Relaxed structures: V5B2P

One point defect at a time was put into V5B2P: P vacancy; P-on-V antisite (14-fold site); H interstitial. The perfect cell has 32 atoms. Its lattice was held, and the atoms relaxed.

A neutral P vacancy in V5B2P (I4/mcm), 32-atom cell, relaxed in r2SCAN:
{"group": "C222", "cell": {"a": 8.07, "b": 10.554, "c": 8.07}, "sites": [["B", "4k", 0.25, 0.25, 0.1338], ["B", "4k", 0.25, 0.25, 0.364], ["B", "8l", 0.135, 0.2509, 0.7523], ["P", "2b", 0, 0.5, 0], ["P", "2c", 0, 0.5, 0.5], ["P", "2d", 0, 0, 0.5], ["V", "4g", 0, 0.2562, 0], ["V", "4h", 0, 0.2492, 0.5], ["V", "8l", 0.0782, 0.1103, 0.2466], ["V", "8l", 0.0815, 0.3904, 0.25], ["V", "8l", 0.2455, 0.1091, 0.9219], ["V", "8l", 0.2492, 0.1104, 0.5811]]}

A neutral P vacancy in V5B2P (I4/mcm), 32-atom cell, relaxed in PBEsol:
{"group": "C222", "cell": {"a": 8.027, "b": 10.506, "c": 8.027}, "sites": [["B", "4k", 0.25, 0.25, 0.1338], ["B", "4k", 0.25, 0.25, 0.3644], ["B", "8l", 0.1348, 0.2509, 0.7523], ["P", "2b", 0, 0.5, 0], ["P", "2c", 0, 0.5, 0.5], ["P", "2d", 0, 0, 0.5], ["V", "4g", 0, 0.2558, 0], ["V", "4h", 0, 0.2493, 0.5], ["V", "8l", 0.0779, 0.1104, 0.2468], ["V", "8l", 0.0815, 0.3905, 0.2499], ["V", "8l", 0.2456, 0.1092, 0.9223], ["V", "8l", 0.2493, 0.1103, 0.5812]]}

A neutral P-on-V antisite (14-fold site) in V5B2P (I4/mcm), 32-atom cell, relaxed in r2SCAN:
{"group": "C2/m", "cell": {"a": 8.07, "b": 10.554, "c": 8.07, "beta": 90.0}, "sites": [["B", "4i", 0.1348, 0, 0.2514], ["B", "4i", 0.1379, 0.5, 0.7506], ["B", "4i", 0.2476, 0, 0.6371], ["B", "4i", 0.2488, 0, 0.865], ["P", "2a", 0, 0, 0], ["P", "4g", 0, 0.2639, 0], ["P", "4h", 0, 0.2501, 0.5], ["V", "2b", 0, 0.5, 0], ["V", "2c", 0, 0, 0.5], ["V", "2d", 0, 0.5, 0.5], ["V", "8j", 0.0781, 0.1414, 0.7541], ["V", "8j", 0.0814, 0.3612, 0.2511], ["V", "8j", 0.2435, 0.1401, 0.0792], ["V", "8j", 0.2494, 0.14, 0.4198]]}

A neutral P-on-V antisite (14-fold site) in V5B2P (I4/mcm), 32-atom cell, relaxed in PBEsol:
{"group": "C2/m", "cell": {"a": 8.027, "b": 10.506, "c": 8.027, "beta": 90.0}, "sites": [["B", "4i", 0.1344, 0, 0.2516], ["B", "4i", 0.1374, 0.5, 0.7506], ["B", "4i", 0.2477, 0, 0.6365], ["B", "4i", 0.2492, 0, 0.8651], ["P", "2a", 0, 0, 0], ["P", "4g", 0, 0.2632, 0], ["P", "4h", 0, 0.2501, 0.5], ["V", "2b", 0, 0.5, 0], ["V", "2c", 0, 0, 0.5], ["V", "2d", 0, 0.5, 0.5], ["V", "8j", 0.0783, 0.1415, 0.7537], ["V", "8j", 0.0814, 0.3611, 0.2512], ["V", "8j", 0.2437, 0.1402, 0.0794], ["V", "8j", 0.2493, 0.1401, 0.4198]]}

A neutral H interstitial in V5B2P (I4/mcm), 32-atom cell, relaxed in r2SCAN:
{"group": "Amm2", "cell": {"a": 8.07, "b": 8.07, "c": 10.554}, "sites": [["B", "4c", 0.1145, 0, 0.7507], ["B", "4c", 0.3846, 0, 0.2497], ["B", "4d", 0, 0.1155, 0.2499], ["B", "4e", 0.5, 0.1148, 0.7497], ["H", "2b", 0.5, 0, 0.5], ["P", "8f", 0.249, 0.2491, 0], ["V", "4c", 0.1678, 0, 0.3901], ["V", "4c", 0.1692, 0, 0.1101], ["V", "4c", 0.3283, 0, 0.611], ["V", "4c", 0.3308, 0, 0.8899], ["V", "4d", 0, 0.169, 0.6102], ["V", "4d", 0, 0.1696, 0.8901], ["V", "4e", 0.5, 0.1681, 0.1097], ["V", "4e", 0.5, 0.1715, 0.3889], ["V", "8f", 0.25, 0.25, 0.75]]}

A neutral H interstitial in V5B2P (I4/mcm), 32-atom cell, relaxed in PBEsol:
{"group": "Amm2", "cell": {"a": 8.027, "b": 8.027, "c": 10.506}, "sites": [["B", "4c", 0.115, 0, 0.7507], ["B", "4c", 0.3842, 0, 0.2497], ["B", "4d", 0, 0.1158, 0.2499], ["B", "4e", 0.5, 0.1152, 0.7497], ["H", "2b", 0.5, 0, 0.5], ["P", "8f", 0.249, 0.2491, 0], ["V", "4c", 0.168, 0, 0.3902], ["V", "4c", 0.1693, 0, 0.11], ["V", "4c", 0.3282, 0, 0.611], ["V", "4c", 0.3307, 0, 0.89], ["V", "4d", 0, 0.1691, 0.6101], ["V", "4d", 0, 0.1696, 0.8902], ["V", "4e", 0.5, 0.1682, 0.1096], ["V", "4e", 0.5, 0.1716, 0.3889], ["V", "8f", 0.2499, 0.25, 0.25]]}
